Computed properties of YLu2Hg3 (P4/mmm)

This crystal was derived from YSc2Au3 (P4/mmm) by replacing Sc by Lu, then replacing Au by Hg.

The geometry is from r2SCAN (VASP, 500 eV cutoff) under symmetry constraints. Single-point runs followed with all-electron WC+SOC (FLEUR). Values from PBEsol (VASP) and the machine-learned potential SevenNet-l3i5 follow a separate relaxation.

Computing times, on virtual CPUs of a shared Intel Xeon server
Method | k-points | One run
r2SCAN (VASP) | 10×10×4 | not given
r2SCAN (GPAW) | 10×10×4 | 3.6 min on 8 CPUs
PBEsol (VASP) | 10×10×4 | not given
WC+SOC (FLEUR) | 10×10×4 | not given
LAK (VASP) | 10×10×4 | not given
mBEEF (VASP) | 10×10×4 | not given
SevenNet-l3i5 | n/a | under 1 s on 1 CPU
One run is the wall time to compute the 6-atom cell from scratch, at fixed geometry with those k-points, plus any analysis of its bands, orbitals and charges, which differs between methods.

The density of states is a broadened average over interpolated bands, and can be 20% or more from the value at the Fermi level itself. A review of the runs doubts the formation energy from LAK (VASP), as the reference from which the result counts may be unsound.

{"space_group": "P4/mmm (No. 123)", "abc_angstrom": [3.653, 3.653, 10.941], "angles": [90, 90, 90], "sites": [["Lu", "2g", 0, 0, 0.336], ["Y", "1a", 0, 0, 0], ["Hg", "1d", 0.5, 0.5, 0.5], ["Hg", "2h", 0.5, 0.5, 0.1734]]}

At 0 K, SevenNet-l3i5 finds a vibration that is very soft or unstable.

Method | Formation energy (eV/atom) | Volume per atom (Å³) | Bulk modulus (GPa) | Density of states at E_F (states/eV per atom)
r2SCAN | −0.556 | 24.34 | n/a | 0.64
PBEsol | −0.565 | 23.66 | n/a | 0.88
WC+SOC | n/a | n/a | n/a | 0.87
SevenNet-l3i5 | −0.477 | 24.96 | 69 | n/a

It has no band gap in r2SCAN.